Ho3Ni4Bi8 (Pbam)

The starting structure is that of Ca3Pd4Bi8 (Pbam), with Ca replaced by Ho, and Pd replaced by Ni.

Method
VASP relaxed the atoms and the lattice in PBE, with PBE PAW potentials (Ni_pv, Ho_3, Bi), a 520 eV cutoff, Gaussian smearing of 0.1 eV and 3×2×7 k-points along the computed cell's own vectors. The spins are collinear and spin–orbit coupling is left out, so no moment has an orbital part. An atom's moment is the part within a sphere round it, so the atoms' moments needn't add up to the cell's.

Computing times, on virtual CPUs of a shared server
Method | k-points | Work | Runs | Total CPU time
PBE (VASP) | 3×2×7 | 1 cell of 30 atoms, relaxed | 4 | 11 h
A total includes any relaxation, mostly from another method's geometry, and further runs for band edges, spin states, other properties or references, whose cells and meshes can differ.

The 4f electrons of Ho are frozen in the core, as in Ho³⁺, so no computed moment includes theirs. By Hund's rules the free ion has 10 μB, from spin and orbit together, and a crystal's field can lower that. The PBE formation energy is against the pure elements, each relaxed by the same method, and has no fitted corrections. In a test on known compounds, such values lay typically 0.05 eV per atom from measured enthalpies, and over 0.18 in one case of ten. It doesn't show whether the crystal is stable against other compounds.

Structure
The crystal is orthorhombic, Pbam (No. 55), with a = 10.876 Å, b = 16.601 Å, c = 4.026 Å. These and the sites are of the conventional cell, and the computed one has 30 atoms.

Element | Site | Position | Spin moment in PBE, without the 4f electrons of Ho (μB)
Ni | 4h | 0.0472, 0.4233, 1/2 | 0.00
Ni | 4g | 0.4195, 0.3231, 0 | 0.00
Ho | 2a | 0, 0, 0 | 0.00
Ho | 4g | 0.1330, 0.3071, 0 | 0.00
Bi | 4h | 0.3894, 0.2118, 1/2 | 0.00
Bi | 4h | 0.0993, 0.1471, 1/2 | 0.00
Bi | 4g | 0.3719, 0.0388, 0 | 0.00
Bi | 4h | 0.3012, 0.4142, 1/2 | 0.00

Results
Property | Method and value
Net spin moment of the 30-atom cell, without the 4f electrons of Ho | PBE gives 0.00 μB
Formation energy | PBE gives −0.329 eV/atom
Volume | PBE gives 24.23 Å³ per atom

In PBE the state given has no atom with a moment of 0.1 μB or more, and no gap or one of under 0.1 eV. Its spins started with sizes of 1.5 μB on Ni. The crystal was first relaxed from a start with parallel spins, and two other patterns of signs were then tried at that geometry. Both ended with much the same moments as the first. An order that wasn't tried may lie lower. The relaxation kept the symmetry of the atoms and their starting spins. Any distortions of under 0.02 Å were then averaged out.